Tetragonal Cu2NF from first principles

This crystal was built from Mg2NF (I41/amd) by replacing Mg by Cu.

We optimised the atoms and lattice with plane-wave r2SCAN in VASP, keeping the symmetry. For comparison we relaxed it with PBEsol (VASP) and the machine-learned potential SevenNet-l3i5.

Computing times, on virtual CPUs of a shared AMD EPYC server
Method | k-points | One run
r2SCAN (VASP) | 9×9×9 | not given
r2SCAN (GPAW) | 9×9×9 | 4.5 min on 8 CPUs
PBEsol (VASP) | 9×9×9 | not given
SevenNet-l3i5 | n/a | under 1 s on 1 CPU
One run is the wall time to compute the 8-atom cell from scratch, at fixed geometry with those k-points, plus any analysis of its bands, orbitals and charges, which differs between methods.

A machine-learned potential finds that this structure, once disturbed, distorts and gains at least 94 meV per atom. The density of states is a broadened average over interpolated bands, and can be 20% or more from the value at the Fermi level itself.

The crystal is tetragonal, I41/amd (No. 141, origin choice 1), with a = 4.021 Å, c = 10.226 Å. Its sites are N 4b (0, 0, 1/2); F 4a (0, 0, 0); Cu 8e (0, 0, 0.3054).

Formation energy (eV/atom): r2SCAN gives −0.209, PBEsol gives −0.119, SevenNet-l3i5 gives −0.007
Volume per atom (Å³): r2SCAN gives 10.33, PBEsol gives 10.24, SevenNet-l3i5 gives 10.65
Density of states at E_F (states/eV per atom): r2SCAN gives 0.80, PBEsol gives 0.80

It has no band gap in r2SCAN, and the states at the Fermi level are mainly Cu d. In GPAW, r2SCAN gives a formation energy of −0.152 eV/atom. The hybrid HSE06 in the program VASP has no result, as it failed a test of convergence.

At 0 K, SevenNet-l3i5 finds it unstable, with imaginary vibration at the zone centre (down to 136i cm⁻¹).